Relaxed structures: MgScNS

In MgScNS, every Sc atom was replaced by Al, Y, La or Lu. Each began in the structure of MgScNS, and the atoms and the lattice relaxed within its symmetry.

MgScNS (P4/mmm), relaxed in LDA (GPAW):
{"group": "P4/mmm", "cell": {"a": 3.307, "c": 4.999}, "sites": [["Mg", "1a", 0, 0, 0], ["N", "1b", 0, 0, 0.5], ["S", "1c", 0.5, 0.5, 0], ["Sc", "1d", 0.5, 0.5, 0.5]]}

MgScNS (P4/mmm), relaxed in LAK (VASP):
{"group": "P4/mmm", "cell": {"a": 3.361, "c": 5.162}, "sites": [["Mg", "1a", 0, 0, 0], ["N", "1b", 0, 0, 0.5], ["S", "1c", 0.5, 0.5, 0], ["Sc", "1d", 0.5, 0.5, 0.5]]}

MgAlNS (P4/mmm), unstable to distortion according to a learned potential, relaxed in PBEsol (VASP):
{"group": "P4/mmm", "cell": {"a": 3.276, "c": 4.713}, "sites": [["Al", "1d", 0.5, 0.5, 0.5], ["Mg", "1a", 0, 0, 0], ["N", "1b", 0, 0, 0.5], ["S", "1c", 0.5, 0.5, 0]]}

MgAlNS (P4/mmm), unstable to distortion according to a learned potential, relaxed in LDA (GPAW):
{"group": "P4/mmm", "cell": {"a": 3.244, "c": 4.675}, "sites": [["Al", "1d", 0.5, 0.5, 0.5], ["Mg", "1a", 0, 0, 0], ["N", "1b", 0, 0, 0.5], ["S", "1c", 0.5, 0.5, 0]]}

MgAlNS (P4/mmm), unstable to distortion according to a learned potential, relaxed in LAK (VASP):
{"group": "P4/mmm", "cell": {"a": 3.28, "c": 4.72}, "sites": [["Al", "1d", 0.5, 0.5, 0.5], ["Mg", "1a", 0, 0, 0], ["N", "1b", 0, 0, 0.5], ["S", "1c", 0.5, 0.5, 0]]}

MgYNS (P4/mmm), unstable to distortion according to a learned potential, relaxed in PBEsol (VASP):
{"group": "P4/mmm", "cell": {"a": 3.461, "c": 5.372}, "sites": [["Mg", "1a", 0, 0, 0], ["N", "1b", 0, 0, 0.5], ["S", "1c", 0.5, 0.5, 0], ["Y", "1d", 0.5, 0.5, 0.5]]}

MgYNS (P4/mmm), unstable to distortion according to a learned potential, relaxed in LDA (GPAW):
{"group": "P4/mmm", "cell": {"a": 3.429, "c": 5.316}, "sites": [["Mg", "1a", 0, 0, 0], ["N", "1b", 0, 0, 0.5], ["S", "1c", 0.5, 0.5, 0], ["Y", "1d", 0.5, 0.5, 0.5]]}

MgYNS (P4/mmm), unstable to distortion according to a learned potential, relaxed in LAK (VASP):
{"group": "P4/mmm", "cell": {"a": 3.49, "c": 5.5}, "sites": [["Mg", "1a", 0, 0, 0], ["N", "1b", 0, 0, 0.5], ["S", "1c", 0.5, 0.5, 0], ["Y", "1d", 0.5, 0.5, 0.5]]}

MgLaNS (P4/mmm), unstable to distortion according to a learned potential, relaxed in PBEsol (VASP):
{"group": "P4/mmm", "cell": {"a": 3.609, "c": 5.721}, "sites": [["La", "1d", 0.5, 0.5, 0.5], ["Mg", "1a", 0, 0, 0], ["N", "1b", 0, 0, 0.5], ["S", "1c", 0.5, 0.5, 0]]}

MgLaNS (P4/mmm), unstable to distortion according to a learned potential, relaxed in LDA (GPAW):
{"group": "P4/mmm", "cell": {"a": 3.584, "c": 5.678}, "sites": [["La", "1d", 0.5, 0.5, 0.5], ["Mg", "1a", 0, 0, 0], ["N", "1b", 0, 0, 0.5], ["S", "1c", 0.5, 0.5, 0]]}

MgLaNS (P4/mmm), unstable to distortion according to a learned potential, relaxed in LAK (VASP):
{"group": "P4/mmm", "cell": {"a": 3.64, "c": 5.91}, "sites": [["La", "1d", 0.5, 0.5, 0.5], ["Mg", "1a", 0, 0, 0], ["N", "1b", 0, 0, 0.5], ["S", "1c", 0.5, 0.5, 0]]}

MgLuNS (P4/mmm), unstable to distortion according to a learned potential, relaxed in PBEsol (VASP):
{"group": "P4/mmm", "cell": {"a": 3.414, "c": 5.245}, "sites": [["Lu", "1d", 0.5, 0.5, 0.5], ["Mg", "1a", 0, 0, 0], ["N", "1b", 0, 0, 0.5], ["S", "1c", 0.5, 0.5, 0]]}

MgLuNS (P4/mmm), unstable to distortion according to a learned potential, relaxed in LDA (GPAW):
{"group": "P4/mmm", "cell": {"a": 3.38, "c": 5.189}, "sites": [["Lu", "1d", 0.5, 0.5, 0.5], ["Mg", "1a", 0, 0, 0], ["N", "1b", 0, 0, 0.5], ["S", "1c", 0.5, 0.5, 0]]}

MgLuNS (P4/mmm), unstable to distortion according to a learned potential, relaxed in LAK (VASP):
{"group": "P4/mmm", "cell": {"a": 3.438, "c": 5.331}, "sites": [["Lu", "1d", 0.5, 0.5, 0.5], ["Mg", "1a", 0, 0, 0], ["N", "1b", 0, 0, 0.5], ["S", "1c", 0.5, 0.5, 0]]}

MgLuNS (P4/mmm), held on the lattice of MgScNS, relaxed in r2SCAN (our DFT code):
{"group": "P4/mmm", "cell": {"a": 3.351, "c": 5.108}, "sites": [["Lu", "1d", 0.5, 0.5, 0.5], ["Mg", "1a", 0, 0, 0], ["N", "1b", 0, 0, 0.5], ["S", "1c", 0.5, 0.5, 0]]}

MgLuNS (P4/mmm), held on the lattice of MgScNS, relaxed in PBEsol (VASP):
{"group": "P4/mmm", "cell": {"a": 3.341, "c": 5.059}, "sites": [["Lu", "1d", 0.5, 0.5, 0.5], ["Mg", "1a", 0, 0, 0], ["N", "1b", 0, 0, 0.5], ["S", "1c", 0.5, 0.5, 0]]}

MgLuNS (P4/mmm), held on the lattice of MgScNS, relaxed in LDA (GPAW):
{"group": "P4/mmm", "cell": {"a": 3.307, "c": 4.999}, "sites": [["Lu", "1d", 0.5, 0.5, 0.5], ["Mg", "1a", 0, 0, 0], ["N", "1b", 0, 0, 0.5], ["S", "1c", 0.5, 0.5, 0]]}

MgLuNS (P4/mmm), held on the lattice of MgScNS, relaxed in LAK (VASP):
{"group": "P4/mmm", "cell": {"a": 3.361, "c": 5.162}, "sites": [["Lu", "1d", 0.5, 0.5, 0.5], ["Mg", "1a", 0, 0, 0], ["N", "1b", 0, 0, 0.5], ["S", "1c", 0.5, 0.5, 0]]}
